Relaxed structures from a DFT study of interstitial B in YOF (R-3m)

They can include metastable forms and reference structures, such as a clean host or a free molecule. Learned potentials proposed many of the starting structures, and made any amorphous part.

A periodic cell (BF22O22Y22, charge +3), relaxed in r2SCAN:
67
Lattice="7.5924 -6.5752 0 -7.5924 -2.1917 6.2998 -1.8981 -7.6711 -6.2998" pbc="T T T"
F -0.079 -8.916 -5.715
Y 3.789 -13.195 -4.579
Y -1.865 -9.88 -4.567
Y 1.917 -9.847 -4.64
O 3.789 -11.098 -4.06
O 1.762 -7.576 -4.088
O -1.894 -7.702 -4.044
O 0.142 -10.877 -3.819
O 2.583 -9.474 -2.458
O 5.021 -9.457 -2.43
B 3.797 -8.782 -2.364
O -0.041 -13.182 -2.255
O -1.94 -9.892 -2.313
O -5.672 -9.845 -2.282
O 3.788 -7.386 -2.328
O -3.782 -6.709 -2.259
O -0.135 -6.542 -2.256
Y -3.813 -10.929 -1.782
Y -1.933 -7.757 -1.768
Y -0.152 -11.057 -1.651
Y -5.726 -7.704 -1.705
Y 1.631 -7.572 -1.695
Y 0.153 -4.412 -1.675
Y 3.813 -11.231 -1.623
F 2.054 -5.508 -0.995
F 1.832 -11.872 -0.916
F -0.136 -2.301 -0.867
F 0.091 -8.918 -0.789
F -5.636 -11.998 -0.673
F -1.948 -12.026 -0.667
F -1.799 -5.132 -0.733
F -7.546 -8.783 -0.627
F -3.822 -8.811 -0.622
F 3.724 -9.103 -0.385
F -1.847 -7.547 0.534
F -1.922 -14.252 0.606
F 5.732 -7.646 0.609
F 1.848 -7.523 0.605
F 3.695 -4.37 0.649
F 0.016 -11.048 0.691
F -5.722 -7.473 0.656
F -3.843 -4.824 0.713
F 0.272 -4.335 0.664
F -3.797 -10.971 0.751
Y -1.956 -12.04 1.667
Y -3.817 -8.798 1.663
Y -7.675 -8.711 1.712
Y 0.061 -8.715 1.688
Y 3.824 -8.732 1.751
Y -5.728 -5.467 1.801
Y -1.906 -5.525 1.76
Y 1.937 -5.454 1.819
O 1.935 -9.839 2.236
O -1.8 -9.744 2.22
O -1.893 -3.31 2.222
O 3.792 -6.567 2.312
O 0.001 -6.537 2.285
O -7.729 -6.494 2.443
O -3.759 -6.789 2.492
O 0.131 -8.683 3.986
O -5.641 -5.397 4.017
O -1.88 -5.419 4.007
Y -5.631 -3.225 4.548
Y -1.636 -9.698 4.586
Y -0.006 -6.543 4.551
Y -3.755 -6.383 4.635
F -2.027 -7.682 5.482

A periodic cell (BF22O22Y22, charge +1), relaxed in r2SCAN:
67
Lattice="7.5924 -6.5752 0 -7.5924 -2.1917 6.2998 -1.8981 -7.6711 -6.2998" pbc="T T T"
F -0.029 -8.797 -5.669
Y -1.882 -9.863 -4.608
Y 1.859 -9.91 -4.582
Y 3.787 -13.152 -4.518
O -1.912 -7.65 -4.054
O 1.782 -7.712 -4.09
O -0.008 -10.962 -4.022
O 3.799 -10.969 -4.016
O 5.721 -9.711 -2.43
O -0.009 -13.152 -2.325
O -5.672 -9.854 -2.327
O -1.887 -9.824 -2.347
O 1.917 -9.847 -2.348
O 0.013 -6.568 -2.322
O -3.817 -6.546 -2.252
Y -0.018 -10.958 -1.782
Y -3.759 -10.935 -1.829
Y 3.819 -10.909 -1.77
Y 1.877 -7.684 -1.767
Y -5.749 -7.644 -1.795
Y -1.878 -7.638 -1.784
Y 0.047 -4.37 -1.797
Y 5.819 -7.613 -1.634
F -3.792 -8.764 -0.773
F 1.949 -5.456 -0.761
F -1.873 -5.283 -0.802
F -5.67 -12.057 -0.682
F -1.867 -12.017 -0.718
F 1.811 -11.937 -0.68
F -7.554 -8.766 -0.681
F 0.071 -8.837 -0.73
F 0.066 -2.263 -0.733
F 3.813 -8.847 -0.642
F -1.666 -7.484 0.442
F -3.776 -11.02 0.637
F -5.695 -7.557 0.627
F 1.904 -7.629 0.621
F -1.887 -14.192 0.667
F 5.734 -7.689 0.661
F 0.046 -4.416 0.651
F 3.782 -4.371 0.695
F -0.143 -10.876 0.848
F -3.798 -4.649 0.805
Y -4.096 -8.928 1.399
Y -1.928 -12.114 1.675
Y -7.667 -8.766 1.679
Y 3.815 -8.771 1.702
Y 0.021 -8.669 1.705
Y -1.813 -5.499 1.69
Y 1.913 -5.475 1.708
Y -5.805 -5.394 1.664
O 1.917 -9.833 2.205
O -1.877 -3.281 2.211
O -2.103 -9.341 2.283
O -3.401 -7.069 2.347
O -7.615 -6.58 2.252
O 3.806 -6.588 2.258
O 0.065 -6.546 2.278
B -2.62 -8.145 3.11
O -3.784 -8.834 3.91
O -5.558 -5.518 3.862
O 0.139 -8.847 4.008
O -1.892 -5.373 3.978
Y -0.104 -6.651 4.5
Y -5.611 -3.317 4.521
Y -3.682 -6.554 4.655
F -1.876 -7.642 5.813

A periodic cell (BF22O22Y22, charge -1, atomic moments summing to 1.5 μB), relaxed in r2SCAN:
67
Lattice="7.5924 -6.5752 0 -7.5924 -2.1917 6.2998 -1.8981 -7.6711 -6.2998" pbc="T T T"
F 0.021 -8.453 -5.649
Y 3.815 -13.165 -4.555
Y -1.989 -9.809 -4.642
Y 1.992 -9.803 -4.65
O 0 -10.948 -4.087
O 3.829 -10.954 -4.016
O -1.894 -7.651 -4.003
O 1.922 -7.637 -4.007
O -0.011 -13.108 -2.348
O -5.715 -9.868 -2.283
O -1.876 -9.863 -2.321
O 1.883 -9.887 -2.327
O 5.69 -9.874 -2.288
O -3.825 -6.589 -2.316
O -0.012 -6.558 -2.293
Y -0.003 -10.959 -1.756
Y 3.796 -10.969 -1.754
Y -3.771 -10.95 -1.768
Y -5.724 -7.672 -1.76
Y 1.895 -7.699 -1.773
Y 5.682 -7.653 -1.758
Y -1.9 -7.666 -1.746
Y 0.039 -4.35 -1.645
F -1.902 -12.055 -0.699
F 1.887 -12.057 -0.702
F -5.534 -11.983 -0.744
F -3.796 -8.767 -0.708
F -0.005 -8.76 -0.702
F 3.778 -8.779 -0.707
F -7.599 -8.643 -0.747
F 1.895 -5.653 -0.749
F -1.988 -5.532 -0.743
F -0.148 -2.114 -0.741
F -0.003 -10.957 0.643
F -1.879 -14.229 0.699
F -3.744 -10.923 0.695
F -5.692 -7.665 0.676
F -1.914 -7.685 0.683
F 1.889 -7.74 0.689
F 5.643 -7.66 0.694
F -0.251 -4.55 0.672
F 4.027 -4.545 0.657
F -3.807 -4.398 0.676
B 1.894 -3.278 0.753
Y -1.877 -12.059 1.749
Y 0.011 -8.798 1.749
Y -3.791 -8.743 1.742
Y 1.885 -5.587 1.652
Y -5.694 -5.481 1.727
Y 3.768 -8.796 1.755
Y -7.59 -8.702 1.76
Y -1.945 -5.52 1.76
O -1.89 -9.863 2.293
O 1.895 -9.892 2.3
O -3.829 -6.586 2.309
O -0.023 -6.629 2.289
O 3.787 -6.62 2.292
O -7.583 -6.53 2.313
O -1.935 -3.294 2.294
O -3.789 -8.754 4.005
O 0.039 -8.788 3.995
O -5.691 -5.484 3.964
O -1.903 -5.499 4.002
Y 0.007 -6.588 4.542
Y -3.844 -6.554 4.645
Y -5.691 -3.344 4.648
F -1.801 -7.714 5.566

A periodic cell (BF22O22Y22, charge -3), relaxed in r2SCAN:
67
Lattice="7.5924 -6.5752 0 -7.5924 -2.1917 6.2998 -1.8981 -7.6711 -6.2998" pbc="T T T"
F 0.039 -8.803 -5.648
Y 3.841 -13.188 -4.564
Y -1.879 -9.882 -4.551
Y 1.95 -9.875 -4.563
O -1.853 -7.702 -4.083
O 0.045 -10.956 -3.997
O 3.847 -10.998 -4.027
O 1.878 -7.734 -3.986
O -3.773 -6.595 -2.352
O -1.847 -9.905 -2.3
O 1.995 -9.924 -2.331
O 5.718 -9.882 -2.294
O 0.043 -6.579 -2.301
O 0.096 -13.136 -2.227
Y -3.779 -10.979 -1.76
Y 0.054 -10.965 -1.723
Y 3.853 -11.006 -1.732
Y -5.642 -7.696 -1.723
Y 1.93 -7.692 -1.745
Y 5.704 -7.683 -1.728
Y 0.007 -4.4 -1.713
Y -1.851 -7.707 -1.648
F -3.962 -8.942 -0.817
F 0.239 -8.892 -0.798
F -1.839 -5.264 -0.752
F -5.667 -12.059 -0.686
F -1.885 -12.072 -0.697
F -7.569 -8.779 -0.682
F 3.807 -8.796 -0.688
F 1.92 -5.477 -0.665
F 1.958 -12.056 -0.645
F -0.037 -2.181 -0.646
F -3.191 -6.937 0.179
F -1.847 -14.261 0.69
F -3.776 -11.004 0.699
F -0.017 -11.002 0.668
F -5.716 -7.707 0.702
B -1.879 -7.683 0.693
F 5.673 -7.673 0.69
F 1.939 -7.649 0.685
F -3.78 -4.353 0.713
F 0.06 -4.365 0.713
F 3.827 -4.387 0.712
Y -0.156 -8.671 1.649
Y -1.87 -12.061 1.749
Y 3.772 -8.8 1.741
Y -3.689 -8.728 1.738
Y -1.875 -5.584 1.737
Y -7.555 -8.794 1.751
Y -5.694 -5.464 1.767
Y 1.937 -5.483 1.769
O 1.882 -9.883 2.284
O -7.569 -6.596 2.312
O 3.824 -6.593 2.302
O -1.88 -3.227 2.315
O -1.913 -10.015 2.418
O 0.155 -6.465 2.435
O -3.928 -6.499 2.465
O -0.018 -8.752 4.049
O -3.854 -2.229 3.968
O -3.779 -8.767 4.065
O -1.881 -5.501 4.052
O -5.744 -5.441 4.088
Y -5.732 -3.271 4.535
Y -3.797 -6.565 4.597
Y 0.029 -6.573 4.583
F -1.884 -7.661 5.654

A periodic cell (BF22O22Y22, charge -2, atomic moments summing to 0.7 μB), relaxed in r2SCAN:
67
Lattice="7.5924 -6.5752 0 -7.5924 -2.1917 6.2998 -1.8981 -7.6711 -6.2998" pbc="T T T"
F 0.046 -8.8 -5.64
Y 3.829 -13.18 -4.586
Y -1.873 -9.891 -4.564
Y 1.95 -9.874 -4.561
O -1.859 -7.701 -4.097
O 0.043 -10.96 -3.998
O 3.847 -10.995 -4.03
O 1.889 -7.716 -3.976
O -3.768 -6.593 -2.359
O -1.848 -9.886 -2.304
O 1.991 -9.923 -2.328
O 5.716 -9.864 -2.301
O 0.024 -6.591 -2.3
O 0.075 -13.147 -2.242
Y -3.778 -10.965 -1.743
Y 0.054 -10.963 -1.727
Y 3.856 -10.997 -1.741
Y -5.645 -7.697 -1.732
Y -1.868 -7.7 -1.745
Y 1.916 -7.708 -1.729
Y 5.708 -7.68 -1.728
Y 0.007 -4.396 -1.719
F -3.917 -8.929 -0.813
F 0.23 -8.894 -0.778
F -1.815 -5.305 -0.755
F -5.658 -12.059 -0.681
F -1.885 -12.061 -0.698
F 1.961 -12.064 -0.653
F -7.567 -8.78 -0.68
F 3.803 -8.799 -0.686
F 1.91 -5.487 -0.668
F -0.033 -2.184 -0.649
F -3.167 -6.952 0.165
F -1.85 -14.253 0.676
F -3.779 -10.98 0.714
F -0.01 -10.993 0.678
F -5.699 -7.709 0.706
B -1.908 -7.669 0.687
F 1.928 -7.658 0.701
F 5.672 -7.685 0.686
F -3.767 -4.363 0.723
F 0.045 -4.371 0.719
F 3.819 -4.387 0.709
Y -1.873 -12.06 1.738
Y -7.555 -8.787 1.738
Y 3.783 -8.792 1.743
Y -0.094 -8.705 1.716
Y -3.742 -8.731 1.81
Y -5.697 -5.466 1.77
Y -1.9 -5.539 1.805
Y 1.932 -5.482 1.765
O 1.889 -9.88 2.293
O -7.571 -6.595 2.309
O 3.821 -6.59 2.298
O -1.879 -3.25 2.324
O -1.9 -9.969 2.364
O 0.117 -6.498 2.382
O -3.92 -6.506 2.463
O -0.005 -8.758 4.044
O -3.84 -2.223 3.978
O -3.784 -8.776 4.068
O -1.881 -5.497 4.056
O -5.738 -5.443 4.086
Y -3.804 -6.566 4.616
Y 0.028 -6.575 4.58
Y -5.713 -3.278 4.554
F -1.883 -7.668 5.646

A periodic cell (BF22O22Y22, atomic moments summing to 0.8 μB), relaxed in r2SCAN:
67
Lattice="7.5924 -6.5752 0 -7.5924 -2.1917 6.2998 -1.8981 -7.6711 -6.2998" pbc="T T T"
F -0.046 -8.75 -5.634
Y -1.868 -9.884 -4.551
Y 3.77 -13.225 -4.51
Y 2.04 -9.835 -4.523
O 3.809 -11.134 -4.071
O 0.027 -10.939 -4.021
O -1.9 -7.692 -3.967
O 1.851 -7.643 -4.031
B 4.72 -8.762 -3.16
O 5.635 -9.706 -2.429
O -0.003 -13.15 -2.324
O -5.722 -9.876 -2.284
O -1.911 -9.874 -2.289
O 1.859 -9.899 -2.262
O 0.012 -6.585 -2.273
O -3.81 -6.587 -2.244
Y -0.006 -10.957 -1.768
Y -3.823 -10.935 -1.772
Y 3.756 -10.925 -1.778
Y 2.015 -7.697 -1.765
Y 0.001 -4.394 -1.76
Y -5.709 -7.676 -1.715
Y -1.888 -7.68 -1.714
Y 5.695 -7.473 -1.494
F -1.888 -12.106 -0.77
F 1.86 -12.058 -0.684
F -5.735 -12.026 -0.663
F -7.586 -8.758 -0.715
F -3.813 -8.77 -0.669
F -0.016 -8.783 -0.669
F -1.902 -5.394 -0.738
F 1.833 -5.434 -0.684
F -0.06 -2.193 -0.681
F 3.81 -8.744 -0.549
F -3.766 -10.999 0.539
F -1.862 -14.343 0.624
F -0.055 -10.975 0.675
F -5.703 -7.677 0.692
F -1.925 -7.733 0.733
F 1.864 -7.671 0.68
F -3.833 -4.401 0.662
F -0.017 -4.372 0.694
F 3.765 -4.402 0.676
F 5.707 -7.656 0.751
Y -1.882 -12.25 1.484
Y -7.608 -8.808 1.749
Y -0.01 -8.778 1.731
Y -5.71 -5.488 1.72
Y -1.927 -5.471 1.72
Y 1.901 -5.461 1.704
Y -3.844 -8.791 1.8
Y 3.753 -8.786 1.759
O 1.856 -9.863 2.288
O -7.608 -6.611 2.282
O -3.826 -6.551 2.278
O -0.02 -6.585 2.256
O 3.767 -6.602 2.303
O -1.922 -3.282 2.262
O -1.95 -9.999 2.408
O -0.022 -8.742 4.009
O -5.743 -5.452 3.998
O -1.908 -5.458 3.98
O -3.804 -8.576 4.097
Y 0.008 -6.561 4.496
Y -3.83 -6.475 4.587
Y -5.723 -3.276 4.583
F -1.888 -7.575 5.674

A periodic cell (BF22O22Y22, charge +2, atomic moments summing to 0.7 μB), relaxed in r2SCAN:
67
Lattice="7.5924 -6.5752 0 -7.5924 -2.1917 6.2998 -1.8981 -7.6711 -6.2998" pbc="T T T"
F 0.011 -8.761 -5.652
Y 3.797 -13.151 -4.557
Y -1.867 -9.865 -4.602
Y 1.884 -9.865 -4.576
O -1.891 -7.647 -4.065
O 3.796 -10.959 -4.026
O 0.014 -10.948 -4.038
O -0.012 -13.142 -2.354
O -5.688 -9.863 -2.353
O -1.885 -9.839 -2.356
O 1.918 -9.813 -2.354
O 5.743 -9.754 -2.414
O 0.039 -6.587 -2.333
O -3.818 -6.54 -2.288
O 3.89 -6.606 -2.135
Y -3.762 -10.964 -1.872
Y 1.848 -14.212 -1.845
Y -0.013 -10.938 -1.802
Y 3.809 -10.933 -1.777
Y 1.896 -7.677 -1.754
Y -1.871 -7.638 -1.818
Y 0.051 -4.391 -1.794
Y 5.852 -7.715 -1.567
F -3.823 -8.78 -0.919
F -1.869 -5.342 -0.794
F -1.85 -12.053 -0.741
F -5.657 -12.013 -0.677
F 1.795 -11.897 -0.692
F 0.047 -8.811 -0.715
F -7.541 -8.741 -0.699
F 1.923 -5.419 -0.748
F 0.093 -2.27 -0.708
F 3.839 -8.907 -0.619
F -1.862 -7.597 0.459
F -3.697 -10.988 0.601
F 1.896 -7.624 0.609
F -5.639 -7.506 0.583
F -1.864 -14.206 0.676
F 5.742 -7.682 0.681
F 0.025 -4.427 0.664
F 3.79 -4.351 0.7
F -3.816 -4.722 0.84
F -0.196 -10.862 0.871
Y -4.02 -8.877 1.219
Y -1.923 -12.152 1.673
Y -7.62 -8.775 1.679
Y 3.804 -8.768 1.7
Y 0.008 -8.68 1.697
Y -1.831 -5.505 1.68
Y 1.9 -5.469 1.691
Y -5.843 -5.371 1.657
O -5.676 -9.827 2.198
O 1.885 -9.81 2.199
O 3.801 -6.58 2.226
O -1.881 -3.301 2.193
O -7.6 -6.597 2.252
O 0.021 -6.575 2.273
O -2.157 -9.332 2.411
O -3.415 -7.137 2.474
B -2.777 -8.246 3.184
O -5.569 -5.479 3.868
O 0.075 -8.819 4.01
O -1.902 -5.431 3.965
Y -0.029 -6.596 4.53
Y -5.634 -3.277 4.515
Y -3.749 -6.473 4.718
F -1.838 -7.611 5.745

A periodic cell (BF22O22Y22, charge +3), relaxed in r2SCAN:
67
Lattice="7.5924 -6.5752 0 -7.5924 -2.1917 6.2998 -1.8981 -7.6711 -6.2998" pbc="T T T"
F -0.053 -8.557 -5.743
Y 1.959 -9.862 -4.604
Y 3.774 -13.133 -4.529
O -0.113 -10.945 -4.492
O 3.777 -10.945 -3.988
O 1.917 -7.755 -3.986
O -1.932 -7.742 -3.916
B -0.657 -11.304 -3.287
O -0.234 -12.466 -2.668
O -1.476 -10.406 -2.609
O 5.703 -9.903 -2.262
O 0.045 -6.597 -2.291
O -3.769 -6.549 -2.272
O -5.624 -9.953 -2.219
O 1.811 -9.967 -2.239
Y 1.926 -7.718 -1.77
Y -3.766 -11.062 -1.735
Y 3.822 -10.956 -1.711
Y -5.48 -7.816 -1.687
Y 5.68 -7.689 -1.735
Y -1.838 -7.532 -1.691
Y 0.025 -4.399 -1.736
Y 0.222 -10.893 -1.092
F 0.064 -14.908 -0.922
F -3.501 -8.902 -0.945
F 3.785 -8.816 -0.684
F -1.907 -5.504 -0.706
F 1.93 -5.536 -0.738
F -0.027 -2.218 -0.724
F 1.842 -12.259 -0.571
F -5.657 -12.116 -0.63
F -0.152 -8.796 -0.606
F -1.768 -12.082 -0.529
F 1.865 -7.773 0.628
F -0.055 -4.509 0.624
F -3.772 -10.952 0.662
F -5.543 -7.877 0.655
F -1.914 -7.651 0.734
F 5.609 -7.588 0.651
F 3.825 -4.489 0.717
F -3.806 -4.44 0.694
F -1.897 -14.346 0.753
F 0.066 -10.96 1.024
Y 1.933 -5.68 1.495
Y -0.156 -2.049 1.483
Y -1.871 -5.497 1.734
Y -1.894 -12.105 1.815
Y -7.56 -8.781 1.76
Y -3.748 -8.808 1.788
Y 3.787 -8.824 1.761
Y 0.001 -8.753 1.883
Y -5.607 -5.538 1.859
O -1.883 -9.889 2.333
O 1.939 -9.87 2.338
O -7.534 -6.63 2.294
O -3.754 -6.614 2.349
O 0.069 -6.597 2.349
O -1.87 -3.243 2.274
O 3.723 -6.632 2.392
O -3.796 -8.809 4.022
O -1.873 -5.479 4.001
O 0.017 -8.766 4.101
O -5.665 -5.493 4.071
Y -3.765 -6.609 4.59
Y -0.051 -6.581 4.606
Y -5.66 -3.313 4.571
F -1.878 -7.632 5.594

A periodic cell (BF22O22Y22, charge +1), relaxed in r2SCAN:
67
Lattice="7.5924 -6.5752 0 -7.5924 -2.1917 6.2998 -1.8981 -7.6711 -6.2998" pbc="T T T"
F -0.056 -8.74 -5.64
Y 3.782 -13.123 -4.623
Y 1.883 -9.853 -4.572
Y -1.9 -9.793 -4.593
O 3.817 -10.964 -4.059
O 1.874 -7.646 -4.071
O -0.025 -10.899 -4.03
O -1.925 -7.654 -4.038
O -0.04 -6.545 -2.355
O 0.009 -13.114 -2.325
O -1.907 -9.89 -2.31
O 1.906 -9.828 -2.318
O 5.674 -9.83 -2.288
O -3.821 -6.577 -2.341
Y 3.795 -10.958 -1.795
Y -5.689 -7.618 -1.774
Y -1.914 -7.64 -1.774
Y 1.857 -7.589 -1.837
Y 5.678 -7.606 -1.783
Y 0.056 -10.928 -1.744
Y -0.036 -4.36 -1.749
Y -3.543 -11.01 -1.431
F -7.466 -8.823 -0.819
F 3.739 -8.666 -0.825
F 1.905 -12.05 -0.74
F -3.866 -8.814 -0.724
F -0.042 -8.74 -0.75
F -1.916 -5.491 -0.707
F 1.816 -5.354 -0.691
F -0.02 -2.156 -0.692
F -5.671 -11.983 -0.588
F -1.774 -12.048 -0.599
F 1.792 -7.532 0.531
F -3.808 -4.281 0.532
F -1.845 -14.275 0.629
F -1.963 -7.665 0.63
F -5.707 -7.624 0.635
F 0.033 -10.909 0.676
F 5.644 -7.721 0.664
F 3.775 -4.361 0.663
F -3.743 -10.954 0.764
F -0.154 -4.278 0.774
Y 3.582 -8.534 1.373
Y -7.593 -8.718 1.683
Y -3.831 -8.725 1.733
Y -0.085 -8.715 1.678
Y -5.629 -5.361 1.739
Y 1.825 -5.389 1.7
Y -1.844 -12.045 1.775
Y -1.974 -5.476 1.755
O 1.831 -9.68 2.17
O -3.806 -6.589 2.246
O 3.721 -6.553 2.241
O -1.924 -9.833 2.277
O -7.571 -6.54 2.278
O -0.035 -6.546 2.255
O -2.155 -3.251 2.398
B -3.349 -3.554 3.124
O -3.688 -2.364 3.84
O -0.009 -8.767 3.974
O -3.836 -8.671 3.989
O -5.779 -5.452 3.989
O -1.753 -5.459 4.095
Y 0.058 -6.614 4.54
Y -3.8 -6.412 4.511
Y -5.716 -3.319 4.498
F -1.901 -7.681 5.615

A periodic cell (BF22O22Y22, atomic moments summing to 0.8 μB), relaxed in r2SCAN:
67
Lattice="7.5924 -6.5752 0 -7.5924 -2.1917 6.2998 -1.8981 -7.6711 -6.2998" pbc="T T T"
F 0.069 -8.846 -5.678
Y 3.794 -13.197 -4.597
Y -1.939 -10.027 -4.57
Y 1.909 -9.874 -4.612
O 0.053 -10.963 -4.061
O 3.797 -10.976 -4.063
O -1.884 -7.747 -4.06
O 1.905 -7.685 -4.016
O -5.699 -9.884 -2.312
O 1.861 -9.889 -2.341
O -1.917 -9.836 -2.31
O 5.663 -9.846 -2.302
O -3.782 -6.591 -2.346
O -0.003 -6.582 -2.315
O 0.134 -13.279 -2.244
Y -0.102 -11.075 -1.807
Y -3.75 -10.978 -1.843
Y 3.733 -10.962 -1.817
Y -1.884 -7.697 -1.795
Y 1.874 -7.7 -1.759
Y 0.002 -4.383 -1.798
Y -5.619 -7.718 -1.745
Y 5.689 -7.673 -1.743
Y -1.746 -14.374 -1.521
F -1.955 -5.472 -0.809
F 1.887 -12.076 -0.713
F -3.758 -8.782 -0.704
F -0.012 -8.787 -0.713
F 3.72 -8.726 -0.704
F 1.936 -5.489 -0.748
F 0.005 -2.207 -0.716
F -1.913 -12.107 -0.575
F -7.539 -8.855 -0.632
F -0.018 -4.437 0.504
F -1.883 -7.637 0.645
F 5.677 -7.641 0.603
F -3.9 -4.355 0.569
F 3.786 -4.405 0.643
F -1.876 -14.311 0.736
F -3.815 -10.942 0.651
F -0.019 -10.943 0.669
F -5.691 -7.698 0.665
F 1.762 -7.601 0.723
Y -2.089 -5.407 1.442
Y -1.917 -12.041 1.731
Y -7.586 -8.83 1.739
Y -3.806 -8.78 1.699
Y -0.036 -8.772 1.723
Y 3.705 -8.715 1.688
Y -5.753 -5.485 1.672
Y 1.881 -5.442 1.756
O -7.615 -6.59 2.244
O -3.835 -6.563 2.228
O 3.794 -6.57 2.249
O -2.076 -3.213 2.154
O -1.901 -9.851 2.268
O 1.855 -9.87 2.258
O -0.115 -6.472 2.385
B -0.477 -5.207 3.106
O -1.756 -5.535 3.832
O -3.791 -8.774 3.965
O 0.026 -8.795 3.998
O -5.693 -5.504 3.959
Y -3.799 -6.612 4.499
Y -5.668 -3.34 4.539
F -3.684 -4.472 5.485
F -1.887 -7.626 5.576

A periodic cell (BF22O22Y22, charge -1, atomic moments summing to 1.4 μB), relaxed in r2SCAN:
67
Lattice="7.5924 -6.5752 0 -7.5924 -2.1917 6.2998 -1.8981 -7.6711 -6.2998" pbc="T T T"
F -0.084 -8.723 -5.571
Y 3.793 -13.126 -4.635
Y -1.91 -9.851 -4.585
Y 1.899 -9.856 -4.627
O 3.799 -10.942 -4.054
O 0.001 -10.954 -4.029
O 1.89 -7.67 -4.041
O -1.926 -7.627 -4.031
O 0.04 -13.148 -2.301
O 1.913 -9.856 -2.331
O 5.692 -9.866 -2.34
O -5.668 -9.805 -2.309
O -1.88 -9.79 -2.325
O 0.007 -6.566 -2.33
O -3.798 -6.544 -2.334
Y 0.009 -10.938 -1.774
Y 3.802 -10.944 -1.778
Y 1.888 -7.697 -1.764
Y 5.699 -7.679 -1.775
Y -5.667 -7.637 -1.771
Y -1.892 -7.625 -1.777
Y -0.026 -4.373 -1.775
Y -3.768 -10.82 -1.713
O -3.779 -13.142 -0.904
F -1.896 -5.466 -0.754
F 1.919 -12.036 -0.711
F -7.547 -8.811 -0.715
F 0.006 -8.754 -0.723
F 3.818 -8.779 -0.73
F -3.772 -8.684 -0.694
F 1.846 -5.521 -0.691
F 0.003 -2.199 -0.724
F -5.892 -11.934 -0.616
F -1.705 -11.858 -0.622
F -1.83 -14.255 0.645
F -5.724 -7.673 0.637
F 1.938 -7.713 0.632
F -3.807 -10.881 0.672
F 0.11 -10.899 0.706
F -1.873 -7.652 0.658
F 5.704 -7.74 0.69
F -3.771 -4.384 0.652
F -0.004 -4.377 0.65
F 3.737 -4.397 0.666
Y -1.9 -12.047 1.668
Y -7.592 -8.763 1.71
Y -3.792 -8.755 1.721
Y 0.03 -8.767 1.713
Y 3.832 -8.767 1.722
Y -5.683 -5.47 1.712
Y -1.891 -5.484 1.697
Y 1.894 -5.479 1.719
O -3.851 -6.611 2.234
O 0.085 -6.618 2.233
O 3.81 -6.56 2.249
O -1.887 -9.859 2.258
O 1.947 -9.861 2.294
O -7.6 -6.56 2.252
O -1.883 -3.243 2.265
O -3.828 -8.802 3.984
O 0.031 -8.798 3.98
O -5.728 -5.507 3.987
B -1.889 -5.482 4.055
Y -5.666 -3.301 4.532
Y -3.904 -6.652 4.581
Y 0.122 -6.657 4.57
F -1.908 -7.903 5.664

A periodic cell (BF22O22Y22, charge -2, atomic moments summing to 0.7 μB), relaxed in r2SCAN:
67
Lattice="7.5924 -6.5752 0 -7.5924 -2.1917 6.2998 -1.8981 -7.6711 -6.2998" pbc="T T T"
F 0.059 -8.689 -5.594
Y 3.791 -13.119 -4.551
Y -1.889 -9.829 -4.541
Y 1.883 -9.832 -4.54
O -0.024 -10.902 -3.972
O 3.776 -10.938 -3.991
O -1.901 -7.638 -3.975
O 1.873 -7.64 -3.98
O 0.037 -13.08 -2.288
O -5.613 -9.833 -2.25
O 1.891 -9.835 -2.271
O -3.799 -6.556 -2.258
O -0.005 -6.524 -2.266
O 5.627 -9.916 -2.242
O -1.89 -9.822 -2.237
Y 5.551 -7.695 -1.753
Y 3.775 -10.963 -1.701
Y -3.756 -10.94 -1.704
Y 0.003 -10.924 -1.708
Y -5.707 -7.657 -1.722
Y -1.892 -7.624 -1.702
Y 1.856 -7.627 -1.713
Y 0.013 -4.293 -1.724
F -5.674 -12.097 -0.658
F 1.896 -12.022 -0.654
F 0.005 -8.727 -0.689
F -1.869 -5.492 -0.678
F -1.873 -11.999 -0.627
F -3.776 -8.72 -0.649
F 3.724 -8.748 -0.639
F 1.901 -5.463 -0.643
F -7.461 -8.557 -0.526
F 0.187 -2.376 -0.455
F -3.892 -10.971 0.648
F -3.696 -4.402 0.639
F -1.929 -14.221 0.719
F 0.025 -10.917 0.696
F -1.86 -7.651 0.697
F 5.729 -7.69 0.662
F -5.626 -7.593 0.743
F 1.888 -7.64 0.71
F -0.003 -4.441 0.739
F 3.722 -4.32 0.779
Y -3.827 -8.724 1.735
Y 3.848 -8.742 1.748
Y -1.901 -12.022 1.776
Y 0.012 -8.769 1.757
Y -7.599 -8.726 1.751
Y -5.672 -5.45 1.767
Y -1.856 -5.475 1.764
Y 1.89 -5.461 1.756
O -2.088 -9.895 2.19
O 2.107 -9.895 2.21
O 3.82 -6.557 2.305
O -7.599 -6.54 2.3
O -3.743 -6.546 2.305
O 0.024 -6.504 2.282
O -1.86 -3.264 2.317
O -0.007 -10.157 3.626
O -3.877 -8.745 4.011
O -5.617 -5.567 4.002
O -1.876 -5.431 4.04
B 0.006 -8.822 4.093
Y -3.745 -6.582 4.572
Y 0.034 -6.565 4.578
Y -5.567 -3.366 4.56
F -2.083 -7.606 5.784
